Relaxed structures: Pt3Cu5

In Pt3Cu5, one Cu atom in 20 (site 1 of 3) was replaced by Li, Zn or Cd. All runs used one cell of 32 atoms, in which the atoms and the lattice relaxed.

Pt3Cu5 (Cmmm), relaxed in HSE06:
{"group": "Cmmm", "cell": {"a": 7.297, "b": 7.612, "c": 3.815}, "sites": [["Cu", "2b", 0, 0.5, 0], ["Cu", "4e", 0.25, 0.25, 0], ["Cu", "4h", 0.2498, 0, 0.5], ["Pt", "2a", 0, 0, 0], ["Pt", "4j", 0, 0.2581, 0.5]]}

Li substituting for Cu (site 1 of 3) in Pt3Cu5 (Cmmm), 1 in 20, relaxed in r2SCAN:
{"group": "Fmmm", "cell": {"a": 7.64, "b": 14.375, "c": 15.193}, "sites": [["Cu", "4b", 0, 0, 0.5], ["Cu", "8c", 0, 0.25, 0.25], ["Cu", "16k", 0.25, 0.1245, 0.25], ["Cu", "16m", 0, 0.1249, 0.1263], ["Cu", "16m", 0, 0.1254, 0.3754], ["Cu", "16o", 0.2443, 0.1257, 0.5], ["Li", "4a", 0, 0, 0], ["Pt", "8h", 0, 0.2461, 0], ["Pt", "8i", 0, 0, 0.2488], ["Pt", "16j", 0.25, 0.25, 0.1299], ["Pt", "16n", 0.2493, 0, 0.3803]]}

Li substituting for Cu (site 1 of 3) in Pt3Cu5 (Cmmm), 1 in 20, relaxed in PBEsol:
{"group": "Fmmm", "cell": {"a": 7.59, "b": 14.34, "c": 15.105}, "sites": [["Cu", "4b", 0, 0, 0.5], ["Cu", "8c", 0, 0.25, 0.25], ["Cu", "16k", 0.25, 0.1249, 0.25], ["Cu", "16m", 0, 0.1249, 0.126], ["Cu", "16m", 0, 0.1254, 0.3753], ["Cu", "16o", 0.2452, 0.1253, 0.5], ["Li", "4a", 0, 0, 0], ["Pt", "8h", 0, 0.2466, 0], ["Pt", "8i", 0, 0, 0.2487], ["Pt", "16j", 0.25, 0.25, 0.1295], ["Pt", "16n", 0.249, 0, 0.3797]]}

Li substituting for Cu (site 1 of 3) in Pt3Cu5 (Cmmm), 1 in 20, relaxed in HSE06:
{"group": "Fmmm", "cell": {"a": 7.674, "b": 14.465, "c": 15.282}, "sites": [["Cu", "4b", 0, 0, 0.5], ["Cu", "8c", 0, 0.25, 0.25], ["Cu", "16k", 0.25, 0.1248, 0.25], ["Cu", "16m", 0, 0.1249, 0.1257], ["Cu", "16m", 0, 0.1252, 0.3752], ["Cu", "16o", 0.2461, 0.1253, 0.5], ["Li", "4a", 0, 0, 0], ["Pt", "8h", 0, 0.2472, 0], ["Pt", "8i", 0, 0, 0.2484], ["Pt", "16j", 0.25, 0.25, 0.1288], ["Pt", "16n", 0.2489, 0, 0.3792]]}

Zn substituting for Cu (site 1 of 3) in Pt3Cu5 (Cmmm), 1 in 20, relaxed in r2SCAN:
{"group": "Fmmm", "cell": {"a": 7.62, "b": 14.513, "c": 15.129}, "sites": [["Cu", "4b", 0, 0, 0.5], ["Cu", "8c", 0, 0.25, 0.25], ["Cu", "16k", 0.25, 0.124, 0.25], ["Cu", "16m", 0, 0.1252, 0.3751], ["Cu", "16m", 0, 0.1259, 0.1266], ["Cu", "16o", 0.2469, 0.1268, 0.5], ["Pt", "8h", 0, 0.2487, 0], ["Pt", "8i", 0, 0, 0.2503], ["Pt", "16j", 0.25, 0.25, 0.1305], ["Pt", "16n", 0.2493, 0, 0.1191], ["Zn", "4a", 0, 0, 0]]}

Zn substituting for Cu (site 1 of 3) in Pt3Cu5 (Cmmm), 1 in 20, relaxed in PBEsol:
{"group": "Fmmm", "cell": {"a": 7.571, "b": 14.457, "c": 15.059}, "sites": [["Cu", "4b", 0, 0, 0.5], ["Cu", "8c", 0, 0.25, 0.25], ["Cu", "16k", 0.25, 0.1244, 0.25], ["Cu", "16m", 0, 0.1252, 0.375], ["Cu", "16m", 0, 0.1258, 0.1265], ["Cu", "16o", 0.247, 0.1264, 0.5], ["Pt", "8h", 0, 0.2487, 0], ["Pt", "8i", 0, 0, 0.2502], ["Pt", "16j", 0.25, 0.25, 0.13], ["Pt", "16n", 0.2496, 0, 0.1197], ["Zn", "4a", 0, 0, 0]]}

Zn substituting for Cu (site 1 of 3) in Pt3Cu5 (Cmmm), 1 in 20, relaxed in HSE06:
{"group": "Fmmm", "cell": {"a": 7.657, "b": 14.616, "c": 15.194}, "sites": [["Cu", "4b", 0, 0, 0.5], ["Cu", "8c", 0, 0.25, 0.25], ["Cu", "16k", 0.25, 0.124, 0.25], ["Cu", "16m", 0, 0.1251, 0.375], ["Cu", "16m", 0, 0.126, 0.1266], ["Cu", "16o", 0.2474, 0.1267, 0.5], ["Pt", "8h", 0, 0.249, 0], ["Pt", "8i", 0, 0, 0.2504], ["Pt", "16j", 0.25, 0.25, 0.1296], ["Pt", "16n", 0.2487, 0, 0.1196], ["Zn", "4a", 0, 0, 0]]}

Cd substituting for Cu (site 1 of 3) in Pt3Cu5 (Cmmm), 1 in 20, relaxed in r2SCAN:
{"group": "Fmmm", "cell": {"a": 7.711, "b": 14.3, "c": 15.359}, "sites": [["Cd", "4a", 0, 0, 0], ["Cu", "4b", 0, 0, 0.5], ["Cu", "8c", 0, 0.25, 0.25], ["Cu", "16k", 0.25, 0.1256, 0.25], ["Cu", "16m", 0, 0.1269, 0.1301], ["Cu", "16m", 0, 0.127, 0.3748], ["Cu", "16o", 0.2365, 0.1268, 0.5], ["Pt", "8h", 0, 0.2435, 0], ["Pt", "8i", 0, 0, 0.249], ["Pt", "16j", 0.25, 0.25, 0.1293], ["Pt", "16n", 0.2436, 0, 0.3773]]}

Cd substituting for Cu (site 1 of 3) in Pt3Cu5 (Cmmm), 1 in 20, relaxed in PBEsol:
{"group": "Fmmm", "cell": {"a": 7.655, "b": 14.275, "c": 15.261}, "sites": [["Cd", "4a", 0, 0, 0], ["Cu", "4b", 0, 0, 0.5], ["Cu", "8c", 0, 0.25, 0.25], ["Cu", "16k", 0.25, 0.1258, 0.25], ["Cu", "16m", 0, 0.1267, 0.1297], ["Cu", "16m", 0, 0.1269, 0.3747], ["Cu", "16o", 0.2374, 0.1265, 0.5], ["Pt", "8h", 0, 0.2441, 0], ["Pt", "8i", 0, 0, 0.2489], ["Pt", "16j", 0.25, 0.25, 0.129], ["Pt", "16n", 0.2437, 0, 0.3769]]}

Cd substituting for Cu (site 1 of 3) in Pt3Cu5 (Cmmm), 1 in 20, relaxed in HSE06:
{"group": "Fmmm", "cell": {"a": 7.74, "b": 14.453, "c": 15.38}, "sites": [["Cd", "4a", 0, 0, 0], ["Cu", "4b", 0, 0, 0.5], ["Cu", "8c", 0, 0.25, 0.25], ["Cu", "16k", 0.25, 0.1254, 0.25], ["Cu", "16m", 0, 0.1267, 0.3745], ["Cu", "16m", 0, 0.1269, 0.1293], ["Cu", "16o", 0.2391, 0.1268, 0.5], ["Pt", "8h", 0, 0.2452, 0], ["Pt", "8i", 0, 0, 0.2487], ["Pt", "16j", 0.25, 0.25, 0.1287], ["Pt", "16n", 0.2438, 0, 0.3769]]}
